Relaxed structures: Zr2Ti3N5

Hydrostatic pressure was applied to Zr2Ti3N5. The atoms and the lattice relaxed at each pressure.

Zr2Ti3N5 (R-3m), at 1.5 GPa, relaxed in PBEsol (VASP):
{"group": "R-3m", "cell": {"a": 3.076, "c": 37.568}, "sites": [["N", "3b", 0, 0, 0.5], ["N", "6c", 0, 0, 0.1039], ["N", "6c", 0, 0, 0.302], ["Ti", "3a", 0, 0, 0], ["Ti", "6c", 0, 0, 0.198], ["Zr", "6c", 0, 0, 0.4009]]}

Zr2Ti3N5 (R-3m), at 3 GPa, relaxed in PBEsol (VASP):
{"group": "R-3m", "cell": {"a": 3.07, "c": 37.509}, "sites": [["N", "3b", 0, 0, 0.5], ["N", "6c", 0, 0, 0.1039], ["N", "6c", 0, 0, 0.302], ["Ti", "3a", 0, 0, 0], ["Ti", "6c", 0, 0, 0.198], ["Zr", "6c", 0, 0, 0.4009]]}

Zr2Ti3N5 (R-3m), at 4.5 GPa, relaxed in PBEsol (VASP):
{"group": "R-3m", "cell": {"a": 3.065, "c": 37.451}, "sites": [["N", "3b", 0, 0, 0.5], ["N", "6c", 0, 0, 0.104], ["N", "6c", 0, 0, 0.302], ["Ti", "3a", 0, 0, 0], ["Ti", "6c", 0, 0, 0.198], ["Zr", "6c", 0, 0, 0.4009]]}

Zr2Ti3N5 (R-3m), at 6 GPa, relaxed in PBEsol (VASP):
{"group": "R-3m", "cell": {"a": 3.059, "c": 37.395}, "sites": [["N", "3b", 0, 0, 0.5], ["N", "6c", 0, 0, 0.104], ["N", "6c", 0, 0, 0.3021], ["Ti", "3a", 0, 0, 0], ["Ti", "6c", 0, 0, 0.198], ["Zr", "6c", 0, 0, 0.4009]]}
